Relaxed structures: Li2BeSiTe4

Hydrostatic pressure was applied to Li2BeSiTe4. The atoms and the lattice relaxed at each pressure.

Li2BeSiTe4 (I-4), relaxed in PBEsol+D3(BJ) (Quantum ESPRESSO):
{"group": "I-4", "cell": {"a": 6.147, "c": 10.781}, "sites": [["Be", "2b", 0, 0, 0.5], ["Li", "2a", 0, 0, 0], ["Li", "2d", 0, 0.5, 0.75], ["Si", "2c", 0, 0.5, 0.25], ["Te", "8g", 0.2211, 0.2458, 0.3819]]}

Li2BeSiTe4 (I-4), relaxed in r2SCAN+D3(BJ)-ATM (our DFT code):
{"group": "I-4", "cell": {"a": 6.265, "c": 11.011}, "sites": [["Be", "2b", 0, 0, 0.5], ["Li", "2a", 0, 0, 0], ["Li", "2d", 0, 0.5, 0.75], ["Si", "2c", 0, 0.5, 0.25], ["Te", "8g", 0.215, 0.2481, 0.3804]]}

Li2BeSiTe4 (I-4), relaxed in HISS (our DFT code):
{"group": "I-4", "cell": {"a": 6.274, "c": 11.015}, "sites": [["Be", "2b", 0, 0, 0.5], ["Li", "2a", 0, 0, 0], ["Li", "2d", 0, 0.5, 0.75], ["Si", "2c", 0, 0.5, 0.25], ["Te", "8g", 0.2116, 0.2493, 0.3798]]}

Li2BeSiTe4 (I-4), relaxed in HSE06 (VASP):
{"group": "I-4", "cell": {"a": 6.279, "c": 11.057}, "sites": [["Be", "2b", 0, 0, 0.5], ["Li", "2a", 0, 0, 0], ["Li", "2d", 0, 0.5, 0.75], ["Si", "2c", 0, 0.5, 0.25], ["Te", "8g", 0.2128, 0.2484, 0.3803]]}

Li2BeSiTe4 (I-4), at 2 GPa, relaxed in r2SCAN (our DFT code):
{"group": "I-4", "cell": {"a": 6.191, "c": 10.898}, "sites": [["Be", "2b", 0, 0, 0.5], ["Li", "2a", 0, 0, 0], ["Li", "2d", 0, 0.5, 0.75], ["Si", "2c", 0, 0.5, 0.25], ["Te", "8g", 0.2182, 0.2473, 0.3806]]}

Li2BeSiTe4 (I-4), at 2 GPa, relaxed in PBEsol (our DFT code):
{"group": "I-4", "cell": {"a": 6.154, "c": 10.714}, "sites": [["Be", "2b", 0, 0, 0.5], ["Li", "2a", 0, 0, 0], ["Li", "2d", 0, 0.5, 0.75], ["Si", "2c", 0, 0.5, 0.25], ["Te", "8g", 0.2201, 0.246, 0.3818]]}

Li2BeSiTe4 (I-4), at 2 GPa, relaxed in PBEsol+D3(BJ) (Quantum ESPRESSO):
{"group": "I-4", "cell": {"a": 6.049, "c": 10.61}, "sites": [["Be", "2b", 0, 0, 0.5], ["Li", "2a", 0, 0, 0], ["Li", "2d", 0, 0.5, 0.75], ["Si", "2c", 0, 0.5, 0.25], ["Te", "8g", 0.2257, 0.2447, 0.3821]]}

Li2BeSiTe4 (I-4), at 2 GPa, relaxed in HISS (our DFT code):
{"group": "I-4", "cell": {"a": 6.158, "c": 10.863}, "sites": [["Be", "2b", 0, 0, 0.5], ["Li", "2a", 0, 0, 0], ["Li", "2d", 0, 0.5, 0.75], ["Si", "2c", 0, 0.5, 0.25], ["Te", "8g", 0.2168, 0.248, 0.3801]]}

Li2BeSiTe4 (I-4), at 2 GPa, relaxed in HSE06 (VASP):
{"group": "I-4", "cell": {"a": 6.161, "c": 10.886}, "sites": [["Be", "2b", 0, 0, 0.5], ["Li", "2a", 0, 0, 0], ["Li", "2d", 0, 0.5, 0.75], ["Si", "2c", 0, 0.5, 0.25], ["Te", "8g", 0.2182, 0.2471, 0.3806]]}

Li2BeSiTe4 (I-4), at 4 GPa, relaxed in r2SCAN (our DFT code):
{"group": "I-4", "cell": {"a": 6.095, "c": 10.757}, "sites": [["Be", "2b", 0, 0, 0.5], ["Li", "2a", 0, 0, 0], ["Li", "2d", 0, 0.5, 0.75], ["Si", "2c", 0, 0.5, 0.25], ["Te", "8g", 0.2224, 0.2462, 0.3808]]}

Li2BeSiTe4 (I-4), at 4 GPa, relaxed in PBEsol (our DFT code):
{"group": "I-4", "cell": {"a": 6.069, "c": 10.538}, "sites": [["Be", "2b", 0, 0, 0.5], ["Li", "2a", 0, 0, 0], ["Li", "2d", 0, 0.5, 0.75], ["Si", "2c", 0, 0.5, 0.25], ["Te", "8g", 0.2242, 0.2449, 0.382]]}

Li2BeSiTe4 (I-4), at 4 GPa, relaxed in PBEsol+D3(BJ) (Quantum ESPRESSO):
{"group": "I-4", "cell": {"a": 5.975, "c": 10.447}, "sites": [["Be", "2b", 0, 0, 0.5], ["Li", "2a", 0, 0, 0], ["Li", "2d", 0, 0.5, 0.75], ["Si", "2c", 0, 0.5, 0.25], ["Te", "8g", 0.2292, 0.2438, 0.3824]]}

Li2BeSiTe4 (I-4), at 4 GPa, relaxed in HISS (our DFT code):
{"group": "I-4", "cell": {"a": 6.065, "c": 10.735}, "sites": [["Be", "2b", 0, 0, 0.5], ["Li", "2a", 0, 0, 0], ["Li", "2d", 0, 0.5, 0.75], ["Si", "2c", 0, 0.5, 0.25], ["Te", "8g", 0.2209, 0.2469, 0.3804]]}

Li2BeSiTe4 (I-4), at 4 GPa, relaxed in HSE06 (VASP):
{"group": "I-4", "cell": {"a": 6.064, "c": 10.75}, "sites": [["Be", "2b", 0, 0, 0.5], ["Li", "2a", 0, 0, 0], ["Li", "2d", 0, 0.5, 0.75], ["Si", "2c", 0, 0.5, 0.25], ["Te", "8g", 0.2224, 0.246, 0.3809]]}

Li2BeSiTe4 (I-4), at 6 GPa, relaxed in r2SCAN (our DFT code):
{"group": "I-4", "cell": {"a": 6.017, "c": 10.629}, "sites": [["Be", "2b", 0, 0, 0.5], ["Li", "2a", 0, 0, 0], ["Li", "2d", 0, 0.5, 0.75], ["Si", "2c", 0, 0.5, 0.25], ["Te", "8g", 0.2258, 0.2453, 0.381]]}

Li2BeSiTe4 (I-4), at 6 GPa, relaxed in PBEsol (our DFT code):
{"group": "I-4", "cell": {"a": 6.01, "c": 10.347}, "sites": [["Be", "2b", 0, 0, 0.5], ["Li", "2a", 0, 0, 0], ["Li", "2d", 0, 0.5, 0.75], ["Si", "2c", 0, 0.5, 0.25], ["Te", "8g", 0.2274, 0.2441, 0.3823]]}

Li2BeSiTe4 (I-4), at 6 GPa, relaxed in PBEsol+D3(BJ) (Quantum ESPRESSO):
{"group": "I-4", "cell": {"a": 5.922, "c": 10.27}, "sites": [["Be", "2b", 0, 0, 0.5], ["Li", "2a", 0, 0, 0], ["Li", "2d", 0, 0.5, 0.75], ["Si", "2c", 0, 0.5, 0.25], ["Te", "8g", 0.2319, 0.243, 0.3826]]}

Li2BeSiTe4 (I-4), at 6 GPa, relaxed in r2SCAN+D3(BJ)-ATM (our DFT code):
{"group": "I-4", "cell": {"a": 5.984, "c": 10.587}, "sites": [["Be", "2b", 0, 0, 0.5], ["Li", "2a", 0, 0, 0], ["Li", "2d", 0, 0.5, 0.75], ["Si", "2c", 0, 0.5, 0.25], ["Te", "8g", 0.2272, 0.245, 0.3811]]}

Li2BeSiTe4 (I-4), at 6 GPa, relaxed in HISS (our DFT code):
{"group": "I-4", "cell": {"a": 5.987, "c": 10.621}, "sites": [["Be", "2b", 0, 0, 0.5], ["Li", "2a", 0, 0, 0], ["Li", "2d", 0, 0.5, 0.75], ["Si", "2c", 0, 0.5, 0.25], ["Te", "8g", 0.2243, 0.2459, 0.3806]]}

Li2BeSiTe4 (I-4), at 6 GPa, relaxed in HSE06 (VASP):
{"group": "I-4", "cell": {"a": 5.987, "c": 10.623}, "sites": [["Be", "2b", 0, 0, 0.5], ["Li", "2a", 0, 0, 0], ["Li", "2d", 0, 0.5, 0.75], ["Si", "2c", 0, 0.5, 0.25], ["Te", "8g", 0.2259, 0.2451, 0.3811]]}
